Relaxed structures: In3Al2N5

In In3Al2N5, every N atom was replaced by P or As. Each began in the structure of In3Al2N5, and the atoms and the lattice relaxed within its symmetry.

In3Al2N5 (R-3m), relaxed in r2SCAN (VASP):
{"group": "R-3m", "cell": {"a": 3.121, "c": 38.725}, "sites": [["Al", "6c", 0, 0, 0.3988], ["In", "3a", 0, 0, 0], ["In", "6c", 0, 0, 0.2025], ["N", "3b", 0, 0, 0.5], ["N", "6c", 0, 0, 0.0939], ["N", "6c", 0, 0, 0.2963]]}

In3Al2N5 (R-3m), relaxed in PBEsol (VASP):
{"group": "R-3m", "cell": {"a": 3.118, "c": 38.666}, "sites": [["Al", "6c", 0, 0, 0.3988], ["In", "3a", 0, 0, 0], ["In", "6c", 0, 0, 0.2024], ["N", "3b", 0, 0, 0.5], ["N", "6c", 0, 0, 0.0938], ["N", "6c", 0, 0, 0.2963]]}

In3Al2N5 (R-3m), relaxed in MS1 (VASP):
{"group": "R-3m", "cell": {"a": 3.123, "c": 38.819}, "sites": [["Al", "6c", 0, 0, 0.3988], ["In", "3a", 0, 0, 0], ["In", "6c", 0, 0, 0.2025], ["N", "3b", 0, 0, 0.5], ["N", "6c", 0, 0, 0.0937], ["N", "6c", 0, 0, 0.2962]]}

In3Al2N5 (R-3m), relaxed in WC (SIESTA):
{"group": "R-3m", "cell": {"a": 3.142, "c": 38.981}, "sites": [["Al", "6c", 0, 0, 0.3988], ["In", "3a", 0, 0, 0], ["In", "6c", 0, 0, 0.2025], ["N", "3b", 0, 0, 0.5], ["N", "6c", 0, 0, 0.0936], ["N", "6c", 0, 0, 0.2961]]}

In3Al2P5 (R-3m), relaxed in PBEsol (VASP):
{"group": "R-3m", "cell": {"a": 3.747, "c": 45.815}, "sites": [["Al", "6c", 0, 0, 0.3989], ["In", "3a", 0, 0, 0], ["In", "6c", 0, 0, 0.202], ["P", "3b", 0, 0, 0.5], ["P", "6c", 0, 0, 0.0948], ["P", "6c", 0, 0, 0.2968]]}

In3Al2P5 (R-3m), relaxed in MS1 (VASP):
{"group": "R-3m", "cell": {"a": 3.761, "c": 46.198}, "sites": [["Al", "6c", 0, 0, 0.3988], ["In", "3a", 0, 0, 0], ["In", "6c", 0, 0, 0.202], ["P", "3b", 0, 0, 0.5], ["P", "6c", 0, 0, 0.0945], ["P", "6c", 0, 0, 0.2965]]}

In3Al2P5 (R-3m), relaxed in WC (SIESTA):
{"group": "R-3m", "cell": {"a": 3.774, "c": 46.107}, "sites": [["Al", "6c", 0, 0, 0.3988], ["In", "3a", 0, 0, 0], ["In", "6c", 0, 0, 0.202], ["P", "3b", 0, 0, 0.5], ["P", "6c", 0, 0, 0.0947], ["P", "6c", 0, 0, 0.2967]]}

In3Al2As5 (R-3m), relaxed in PBEsol (VASP):
{"group": "R-3m", "cell": {"a": 3.902, "c": 47.413}, "sites": [["Al", "6c", 0, 0, 0.3989], ["As", "3b", 0, 0, 0.5], ["As", "6c", 0, 0, 0.0948], ["As", "6c", 0, 0, 0.2967], ["In", "3a", 0, 0, 0], ["In", "6c", 0, 0, 0.2018]]}

In3Al2As5 (R-3m), relaxed in MS1 (VASP):
{"group": "R-3m", "cell": {"a": 3.912, "c": 47.641}, "sites": [["Al", "6c", 0, 0, 0.3988], ["As", "3b", 0, 0, 0.5], ["As", "6c", 0, 0, 0.0945], ["As", "6c", 0, 0, 0.2963], ["In", "3a", 0, 0, 0], ["In", "6c", 0, 0, 0.2019]]}

In3Al2As5 (R-3m), relaxed in WC (SIESTA):
{"group": "R-3m", "cell": {"a": 3.92, "c": 47.789}, "sites": [["Al", "6c", 0, 0, 0.3989], ["As", "3b", 0, 0, 0.5], ["As", "6c", 0, 0, 0.0949], ["As", "6c", 0, 0, 0.2967], ["In", "3a", 0, 0, 0], ["In", "6c", 0, 0, 0.2019]]}
